Relaxed structures: CaPbMo2O8

In CaPbMo2O8, every Ca atom was replaced by Mg, Sr or Ba. Each began in the structure of CaPbMo2O8, and the atoms and the lattice relaxed within its symmetry.

CaPbMo2O8 (I-4), relaxed in HSE06 (VASP):
{"group": "I-4", "cell": {"a": 5.365, "c": 11.824}, "sites": [["Ca", "2a", 0, 0, 0], ["Mo", "2b", 0, 0, 0.5], ["Mo", "2c", 0, 0.5, 0.25], ["O", "8g", 0.1312, 0.7391, 0.1663], ["O", "8g", 0.1483, 0.2351, 0.5797], ["Pb", "2d", 0, 0.5, 0.75]]}

MgPbMo2O8 (I-4), unstable to distortion according to a learned potential, relaxed in PBEsol (VASP):
{"group": "I-4", "cell": {"a": 5.218, "c": 11.277}, "sites": [["Mg", "2a", 0, 0, 0], ["Mo", "2b", 0, 0, 0.5], ["Mo", "2c", 0, 0.5, 0.25], ["O", "8g", 0.1353, 0.747, 0.1597], ["O", "8g", 0.1699, 0.2394, 0.5806], ["Pb", "2d", 0, 0.5, 0.75]]}

MgPbMo2O8 (I-4), unstable to distortion according to a learned potential, relaxed in r2SCAN (VASP):
{"group": "I-4", "cell": {"a": 5.231, "c": 11.374}, "sites": [["Mg", "2a", 0, 0, 0], ["Mo", "2b", 0, 0, 0.5], ["Mo", "2c", 0, 0.5, 0.25], ["O", "8g", 0.1343, 0.7467, 0.1605], ["O", "8g", 0.1692, 0.24, 0.5793], ["Pb", "2d", 0, 0.5, 0.75]]}

SrPbMo2O8 (I-4), relaxed in HSE06 (VASP):
{"group": "I-4", "cell": {"a": 5.449, "c": 12.106}, "sites": [["Mo", "2b", 0, 0, 0.5], ["Mo", "2c", 0, 0.5, 0.25], ["O", "8g", 0.1324, 0.7346, 0.1692], ["O", "8g", 0.1359, 0.2342, 0.5798], ["Pb", "2d", 0, 0.5, 0.75], ["Sr", "2a", 0, 0, 0]]}

BaPbMo2O8 (I-4), relaxed in HSE06 (VASP):
{"group": "I-4", "cell": {"a": 5.55, "c": 12.447}, "sites": [["Ba", "2a", 0, 0, 0], ["Mo", "2b", 0, 0, 0.5], ["Mo", "2c", 0, 0.5, 0.25], ["O", "8g", 0.1196, 0.2345, 0.5794], ["O", "8g", 0.1341, 0.7293, 0.1724], ["Pb", "2d", 0, 0.5, 0.75]]}

SrPbMo2O8 (I-4), held on the lattice of CaPbMo2O8, relaxed in HSE06 (VASP):
{"group": "I-4", "cell": {"a": 5.365, "c": 11.823}, "sites": [["Mo", "2b", 0, 0, 0.5], ["Mo", "2c", 0, 0.5, 0.25], ["O", "8g", 0.1392, 0.7345, 0.1673], ["O", "8g", 0.1431, 0.2339, 0.5816], ["Pb", "2d", 0, 0.5, 0.75], ["Sr", "2a", 0, 0, 0]]}

SrPbMo2O8 (I-4), held on the lattice of CaPbMo2O8, relaxed in PBEsol (VASP):
{"group": "I-4", "cell": {"a": 5.328, "c": 11.648}, "sites": [["Mo", "2b", 0, 0, 0.5], ["Mo", "2c", 0, 0.5, 0.25], ["O", "8g", 0.1466, 0.7348, 0.1652], ["O", "8g", 0.1504, 0.234, 0.5838], ["Pb", "2d", 0, 0.5, 0.75], ["Sr", "2a", 0, 0, 0]]}

SrPbMo2O8 (I-4), held on the lattice of CaPbMo2O8, relaxed in r2SCAN (VASP):
{"group": "I-4", "cell": {"a": 5.354, "c": 11.738}, "sites": [["Mo", "2b", 0, 0, 0.5], ["Mo", "2c", 0, 0.5, 0.25], ["O", "8g", 0.1443, 0.7345, 0.1659], ["O", "8g", 0.148, 0.2339, 0.583], ["Pb", "2d", 0, 0.5, 0.75], ["Sr", "2a", 0, 0, 0]]}
